Cu2H2OS (Pm)

Cu2H2OS was derived from Li2H2OS (Pm; itself made from NaOH by substitution) by replacing Li by Cu.

How was it computed?
PBE: plane-wave DFT (Quantum ESPRESSO), gave the structure
PBE+U: local-orbital DFT (SIESTA; U = 4.5 eV on Cu 3d), relaxed for itself

Computing times, on virtual CPUs of a shared server
Method | k-points | One run
PBE (Quantum ESPRESSO) | 7×7×5 | 5.3 min on 1 CPU
PBE+U (SIESTA) | 7×7×5 | not given
One run is the wall time to compute the 6-atom cell from scratch, at fixed geometry with those k-points, plus any analysis of its bands, orbitals and charges, which differs between methods.

An atom moved by 1.3 Å as the cell relaxed, so its bonds may not be those that it was built with. The cell's proportions changed by 54% as it relaxed. The formation energy's elemental references include the S8 molecule.

Where are the atoms?
data_Cu2H2OS
_symmetry_space_group_name_H-M 'Pm'
_symmetry_Int_Tables_number 6
_cell_length_a 4.276
_cell_length_b 3.757
_cell_length_c 4.354
_cell_angle_alpha 90
_cell_angle_beta 90.87
_cell_angle_gamma 90
loop_
_atom_site_label
_atom_site_fract_x
_atom_site_fract_y
_atom_site_fract_z
H1 0.3919 0 0.1049
H2 0.5915 0.5 0.2522
Cu1 0.8192 0 0.5903
Cu2 0.0567 0.5 0.9356
O1 0.8116 0.5 0.3233
S1 0.3291 0 0.7937

What does the calculation predict?
Property | PBE | PBE+U
Band gap (eV) | 0.00 | 0.38
Formation energy (eV/atom) | −0.276 | n/a
Volume per atom (Å³) | 11.66 | 11.88

It has no band gap in PBE. The machine-learned potential SevenNet-l3i5+D3(BJ) has no result, as it relaxes the crystal to another structure.